Relaxed structures: MgHfPd

In MgHfPd, every Mg atom was replaced by Ag or Hg. Each began in the structure of MgHfPd, and the atoms and the lattice relaxed within its symmetry.

MgHfPd (P4/nmm), relaxed in r2SCAN (our DFT code):
{"group": "P4/nmm", "origin": 2, "cell": {"a": 3.29, "c": 10.211}, "sites": [["Hf", "2c", 0.25, 0.25, 0.4032], ["Mg", "2c", 0.25, 0.25, 0.096], ["Pd", "2c", 0.25, 0.25, 0.7582]]}

MgHfPd (P4/nmm), relaxed in PBEsol (our DFT code):
{"group": "P4/nmm", "origin": 2, "cell": {"a": 3.275, "c": 10.135}, "sites": [["Hf", "2c", 0.25, 0.25, 0.404], ["Mg", "2c", 0.25, 0.25, 0.0971], ["Pd", "2c", 0.25, 0.25, 0.7553]]}

MgHfPd (P4/nmm), relaxed in BEEF-vdW (VASP):
{"group": "P4/nmm", "origin": 2, "cell": {"a": 3.322, "c": 10.29}, "sites": [["Hf", "2c", 0.25, 0.25, 0.4046], ["Mg", "2c", 0.25, 0.25, 0.095], ["Pd", "2c", 0.25, 0.25, 0.7577]]}

MgHfPd (P4/nmm), relaxed in HSE06 (our DFT code):
{"group": "P4/nmm", "origin": 2, "cell": {"a": 3.307, "c": 10.202}, "sites": [["Hf", "2c", 0.25, 0.25, 0.4026], ["Mg", "2c", 0.25, 0.25, 0.0958], ["Pd", "2c", 0.25, 0.25, 0.7599]]}

MgHfPd (P4/nmm), relaxed in HSEsol (our DFT code):
{"group": "P4/nmm", "origin": 2, "cell": {"a": 3.283, "c": 10.075}, "sites": [["Hf", "2c", 0.25, 0.25, 0.4025], ["Mg", "2c", 0.25, 0.25, 0.0958], ["Pd", "2c", 0.25, 0.25, 0.7587]]}

AgHfPd (P4/nmm), relaxed in PBEsol (our DFT code):
{"group": "P4/nmm", "origin": 2, "cell": {"a": 3.339, "c": 9.343}, "sites": [["Ag", "2c", 0.25, 0.25, 0.0767], ["Hf", "2c", 0.25, 0.25, 0.3959], ["Pd", "2c", 0.25, 0.25, 0.7522]]}

AgHfPd (P4/nmm), relaxed in BEEF-vdW (VASP):
{"group": "P4/nmm", "origin": 2, "cell": {"a": 3.382, "c": 9.765}, "sites": [["Ag", "2c", 0.25, 0.25, 0.0802], ["Hf", "2c", 0.25, 0.25, 0.3994], ["Pd", "2c", 0.25, 0.25, 0.7469]]}

AgHfPd (P4/nmm), relaxed in HSEsol (our DFT code):
{"group": "P4/nmm", "origin": 2, "cell": {"a": 3.337, "c": 9.412}, "sites": [["Ag", "2c", 0.25, 0.25, 0.0766], ["Hf", "2c", 0.25, 0.25, 0.3952], ["Pd", "2c", 0.25, 0.25, 0.7517]]}

HgHfPd (P4/nmm), relaxed in BEEF-vdW (VASP):
{"group": "P4/nmm", "origin": 2, "cell": {"a": 3.393, "c": 10.825}, "sites": [["Hf", "2c", 0.25, 0.25, 0.411], ["Hg", "2c", 0.25, 0.25, 0.1055], ["Pd", "2c", 0.25, 0.25, 0.7227]]}

HgHfPd (P4/nmm), relaxed in HSE06 (our DFT code):
{"group": "P4/nmm", "origin": 2, "cell": {"a": 3.406, "c": 10.019}, "sites": [["Hf", "2c", 0.25, 0.25, 0.4039], ["Hg", "2c", 0.25, 0.25, 0.0944], ["Pd", "2c", 0.25, 0.25, 0.7403]]}

HgHfPd (P4/nmm), relaxed in HSEsol (our DFT code):
{"group": "P4/nmm", "origin": 2, "cell": {"a": 3.383, "c": 9.769}, "sites": [["Hf", "2c", 0.25, 0.25, 0.4025], ["Hg", "2c", 0.25, 0.25, 0.0912], ["Pd", "2c", 0.25, 0.25, 0.7435]]}

HgHfPd (P4/nmm), held on the lattice of MgHfPd, relaxed in r2SCAN (our DFT code):
{"group": "P4/nmm", "origin": 2, "cell": {"a": 3.289, "c": 10.212}, "sites": [["Hf", "2c", 0.25, 0.25, 0.4055], ["Hg", "2c", 0.25, 0.25, 0.0957], ["Pd", "2c", 0.25, 0.25, 0.7392]]}

HgHfPd (P4/nmm), held on the lattice of MgHfPd, relaxed in PBEsol (our DFT code):
{"group": "P4/nmm", "origin": 2, "cell": {"a": 3.275, "c": 10.136}, "sites": [["Hf", "2c", 0.25, 0.25, 0.4053], ["Hg", "2c", 0.25, 0.25, 0.0947], ["Pd", "2c", 0.25, 0.25, 0.7401]]}

HgHfPd (P4/nmm), held on the lattice of MgHfPd, relaxed in BEEF-vdW (VASP):
{"group": "P4/nmm", "origin": 2, "cell": {"a": 3.323, "c": 10.291}, "sites": [["Hf", "2c", 0.25, 0.25, 0.4079], ["Hg", "2c", 0.25, 0.25, 0.0972], ["Pd", "2c", 0.25, 0.25, 0.7346]]}

HgHfPd (P4/nmm), held on the lattice of MgHfPd, relaxed in HSEsol (our DFT code):
{"group": "P4/nmm", "origin": 2, "cell": {"a": 3.283, "c": 10.075}, "sites": [["Hf", "2c", 0.25, 0.25, 0.4041], ["Hg", "2c", 0.25, 0.25, 0.0933], ["Pd", "2c", 0.25, 0.25, 0.7442]]}
